Relaxed structures: AuGaTe2

One point defect at a time was put into AuGaTe2: Au-on-Ga antisite (next to 1 Au and 4 Te); Te vacancy (site 4 of 4); Au vacancy (site 1 of 2). The perfect cell has 32 atoms. Its lattice was held, and the atoms relaxed.

AuGaTe2 (P1), relaxed in rVV10 (our DFT code):
32
Lattice="-5.0582 7.4453 -0.0755 5.7686 3.5757 -7.4654 -6.9421 -3.8359 -7.2968" pbc="T T T"
Au -1.973 3.397 -12.487
Te -4.129 2.675 -10.971
Te 0.313 2.666 -10.995
Te -2.823 6.769 -11.03
Te -2.207 -0.668 -10.932
Ga -9.371 5.176 -10.195
Ga -4.929 5.168 -10.218
Ga -0.487 5.159 -10.241
Te -5.267 5.219 -7.584
Te -0.825 5.21 -7.607
Te 3.617 5.202 -7.63
Te -4.651 -2.218 -7.485
Au -3.106 3.578 -7.471
Au 1.336 3.569 -7.494
Au -7.548 3.586 -7.448
Te 1.729 8.449 -7.396
Te -2.713 8.457 -7.372
Te -6.54 1.028 -7.25
Te -2.097 1.02 -7.274
Ga -0.614 9.427 -6.082
Ga -4.441 1.999 -5.96
Ga 0.002 1.99 -5.983
Ga -8.883 2.007 -5.937
Au 0.527 7.242 -5.167
Au -3.916 7.25 -5.144
Au -3.3 -0.187 -5.045
Te -1.629 6.519 -3.651
Te -4.15 3.185 -3.588
Te 0.293 3.177 -3.611
Te -6.071 6.527 -3.628
Ga -1.813 1.575 -2.799
Au -5.048 7.43 -0.128

AuGaTe2 (P1), relaxed in r2SCAN+D3(BJ) (VASP):
32
Lattice="-4.9463 7.4686 -0.0049 5.6019 3.4917 -7.2673 -6.8087 -3.9303 -7.2436" pbc="T T T"
Au -1.994 3.293 -12.256
Te -2.172 -0.895 -10.769
Te -4.115 2.592 -10.779
Te 0.224 2.58 -10.784
Te -2.779 6.562 -10.779
Ga -9.192 5.027 -9.985
Ga -4.853 5.015 -9.99
Ga -0.514 5.003 -9.995
Te -4.561 -2.327 -7.405
Te -5.168 5.13 -7.415
Te -0.829 5.118 -7.42
Te 3.511 5.106 -7.424
Au -11.739 3.541 -7.26
Au -7.4 3.529 -7.265
Au -3.061 3.518 -7.269
Au 1.279 3.506 -7.274
Te 1.651 8.459 -7.153
Te -6.42 1.026 -7.134
Te -2.081 1.014 -7.138
Te -2.688 8.471 -7.148
Ga -0.635 9.366 -5.859
Ga -8.707 1.933 -5.84
Ga -4.367 1.921 -5.845
Ga -0.028 1.909 -5.85
Au -3.257 -0.211 -4.994
Au -3.864 7.246 -5.003
Au 0.476 7.235 -5.008
Te 0.297 3.047 -3.521
Te -4.042 3.059 -3.516
Te -5.985 6.545 -3.526
Te -1.646 6.534 -3.531
Ga -1.776 1.5 -2.732

A neutral Au-on-Ga antisite (next to 1 Au and 4 Te) in AuGaTe2 (P1), 32-atom cell, relaxed in rVV10 (our DFT code):
32
Lattice="-5.0582 7.4453 -0.0755 5.7686 3.5757 -7.4654 -6.9421 -3.8359 -7.2968" pbc="T T T"
Au -1.925 3.348 -12.573
Au -6.361 3.449 -12.29
Te -2.756 6.74 -11.089
Te 0.335 2.696 -10.993
Te -2.333 -0.502 -10.872
Te -3.986 2.669 -10.918
Ga -0.517 5.192 -10.253
Au -5.048 5.294 -10.286
Ga -4.353 -2.178 -10.068
Te 3.626 5.192 -7.671
Te -5.299 5.176 -7.56
Te -0.776 5.191 -7.582
Au 1.372 3.527 -7.535
Au -3.086 3.631 -7.474
Au 0.694 10.979 -7.538
Te -4.678 -2.224 -7.426
Au -7.578 3.593 -7.386
Te -2.647 8.418 -7.401
Te -6.509 1.048 -7.311
Te -2.096 1.026 -7.29
Te 1.683 8.427 -7.34
Ga 0.056 1.921 -6.026
Ga -4.443 2.051 -5.982
Ga -0.629 9.414 -5.956
Ga -8.889 1.935 -5.923
Au -3.94 7.085 -5.295
Au -3.285 -0.145 -5.05
Te 0.267 3.141 -3.659
Te -6.067 6.458 -3.687
Te -4.135 3.183 -3.579
Te -1.695 6.615 -3.627
Ga -1.826 1.529 -2.85

A neutral Au-on-Ga antisite (next to 1 Au and 4 Te) in AuGaTe2 (P1), 32-atom cell, relaxed in r2SCAN+D3(BJ) (VASP):
32
Lattice="-4.9463 7.4686 -0.0049 5.6019 3.4917 -7.2673 -6.8087 -3.9303 -7.2436" pbc="T T T"
Au -6.159 7.011 -14.458
Au -1.951 3.214 -12.383
Au -6.28 3.354 -12.04
Te -3.973 2.581 -10.758
Te 0.236 2.589 -10.824
Te -2.709 6.506 -10.818
Te -2.312 -0.731 -10.703
Ga -0.528 5.007 -10.015
Au -4.945 5.105 -9.986
Ga -4.298 -2.345 -9.942
Te 3.529 5.102 -7.464
Te -4.591 -2.319 -7.356
Te -0.765 5.1 -7.405
Au 1.327 3.471 -7.305
Te -5.179 5.104 -7.31
Te -2.079 1.036 -7.174
Te -6.392 1.074 -7.217
Au -7.435 3.558 -7.208
Au -3.027 3.585 -7.247
Te -2.611 8.44 -7.176
Te 1.6 8.447 -7.071
Ga 0.025 1.85 -5.901
Ga -4.37 1.98 -5.871
Ga -8.697 1.863 -5.823
Ga -0.651 9.361 -5.712
Au -3.915 7.059 -5.196
Au -3.251 -0.181 -5.034
Te 0.254 3.014 -3.573
Te -6.001 6.484 -3.594
Te -4.023 3.039 -3.503
Te -1.735 6.631 -3.523
Ga -1.789 1.453 -2.782

A neutral Te vacancy (site 4 of 4) in AuGaTe2 (P1), 32-atom cell, relaxed in rVV10 (our DFT code):
31
Lattice="-5.0582 7.4453 -0.0755 5.7686 3.5757 -7.4654 -6.9421 -3.8359 -7.2968" pbc="T T T"
Ga -3.445 5.988 -12.55
Au -1.945 3.658 -12.107
Te 0.476 2.256 -11.243
Te -2.408 -0.691 -11.066
Te -4.152 2.739 -10.852
Ga -5.076 5.323 -10.401
Ga -9.37 4.986 -10.305
Ga 0.177 4.577 -10.091
Te -0.965 5.234 -7.845
Te -4.82 -2.045 -7.659
Te -5.281 5.282 -7.683
Au -3.219 3.526 -7.641
Te 3.713 5.225 -7.617
Au 1.349 3.722 -7.48
Te -2.782 8.512 -7.474
Te -2.048 1.052 -7.419
Te 1.985 8.518 -7.256
Te -6.835 1.378 -6.87
Au -7.771 3.918 -6.883
Ga -0.597 9.332 -6.222
Ga -4.405 1.94 -6.015
Ga 0.013 1.99 -6.028
Au -3.251 -0.379 -5.367
Au 0.551 7.197 -5.268
Au -3.895 7.23 -5.207
Te -1.601 6.349 -3.801
Te 0.341 3.149 -3.658
Te -6.096 6.511 -3.729
Te -4.05 2.996 -3.571
Ga -1.709 1.543 -2.795
Au -5.015 7.373 -0.151

A neutral Te vacancy (site 4 of 4) in AuGaTe2 (P1), 32-atom cell, relaxed in r2SCAN+D3(BJ) (VASP):
31
Lattice="-4.9463 7.4686 -0.0049 5.6019 3.4917 -7.2673 -6.8087 -3.9303 -7.2436" pbc="T T T"
Ga -3.438 5.729 -12.345
Au -1.995 3.525 -11.875
Te 0.356 2.245 -10.986
Te -2.359 -0.867 -10.906
Te -4.148 2.637 -10.629
Ga -4.944 5.213 -10.262
Ga -9.183 4.929 -10.05
Ga 0.259 4.465 -9.742
Te -0.962 5.123 -7.61
Te -5.218 5.193 -7.607
Te -4.717 -2.159 -7.52
Au -3.189 3.482 -7.453
Te 3.58 5.094 -7.464
Te -2.067 1.046 -7.27
Au 1.285 3.587 -7.31
Te -2.723 8.484 -7.264
Te 1.849 8.491 -7.017
Te -6.681 1.341 -6.721
Au -7.65 3.78 -6.749
Ga -0.628 9.286 -5.975
Ga -4.325 1.911 -5.872
Ga -0.01 1.852 -5.915
Au -3.23 -0.34 -5.259
Au -3.853 7.162 -5.138
Au 0.493 7.226 -5.015
Te -5.991 6.484 -3.66
Te 0.357 2.997 -3.596
Te -1.664 6.446 -3.62
Te -3.89 2.916 -3.49
Ga -1.641 1.427 -2.769
Au -4.902 7.411 -0.048

A neutral Au vacancy (site 1 of 2) in AuGaTe2 (P1), 32-atom cell, relaxed in rVV10 (our DFT code):
31
Lattice="-5.0582 7.4453 -0.0755 5.7686 3.5757 -7.4654 -6.9421 -3.8359 -7.2968" pbc="T T T"
Au -1.18 -0.192 -14.713
Au -2.022 3.204 -12.671
Te -4.194 2.618 -11.065
Te 0.271 2.561 -11.128
Te -2.207 -0.629 -10.897
Te -2.697 6.631 -10.932
Ga -4.928 5.127 -10.235
Ga -4.336 -2.206 -10.124
Ga -0.369 4.976 -10.119
Te -5.288 5.225 -7.576
Te 3.561 5.191 -7.606
Te -4.636 -2.189 -7.465
Au -7.569 3.584 -7.448
Au -3.131 3.622 -7.402
Te -0.68 5.035 -7.442
Te 1.715 8.549 -7.371
Te -6.501 1.052 -7.298
Te -2.944 8.586 -7.309
Te -1.971 1.105 -7.192
Ga 0.117 2.656 -6.305
Ga -0.776 9.527 -6.089
Ga -8.824 1.949 -5.88
Ga -4.412 1.965 -5.921
Au -4 7.04 -5.258
Au 0.455 7.351 -5.213
Au -3.249 -0.205 -5.051
Te -1.673 6.601 -3.668
Te 0.321 3.145 -3.641
Te -6.083 6.412 -3.62
Te -4.131 3.099 -3.511
Ga -1.738 1.486 -2.765

A neutral Au vacancy (site 1 of 2) in AuGaTe2 (P1), 32-atom cell, relaxed in r2SCAN+D3(BJ) (VASP):
31
Lattice="-4.9463 7.4686 -0.0049 5.6019 3.4917 -7.2673 -6.8087 -3.9303 -7.2436" pbc="T T T"
Au -2.044 3.148 -12.331
Te 0.207 2.468 -10.875
Te -4.223 2.612 -10.825
Te -2.163 -0.843 -10.748
Te -2.657 6.462 -10.669
Ga -4.274 -2.344 -9.994
Ga -4.86 5.055 -9.987
Ga -0.405 4.82 -9.879
Te -4.523 -2.285 -7.397
Te -5.171 5.131 -7.372
Te 3.472 5.056 -7.411
Te -0.678 4.917 -7.26
Au -6.762 -3.852 -7.178
Au -7.422 3.518 -7.206
Au -3.09 3.526 -7.193
Te -2.885 8.633 -7.154
Te -6.404 1.035 -7.123
Te 1.637 8.528 -7.117
Te -1.945 1.082 -7.022
Ga 0.105 2.597 -6.176
Ga -0.768 9.492 -5.898
Ga -8.679 1.871 -5.756
Ga -4.338 1.866 -5.788
Au -3.987 6.948 -5.32
Au 0.357 7.322 -5.057
Au -3.178 -0.222 -4.934
Te 0.316 3.017 -3.559
Te -1.809 6.651 -3.648
Te -5.935 6.401 -3.527
Te -4.014 2.958 -3.427
Ga -1.69 1.373 -2.706
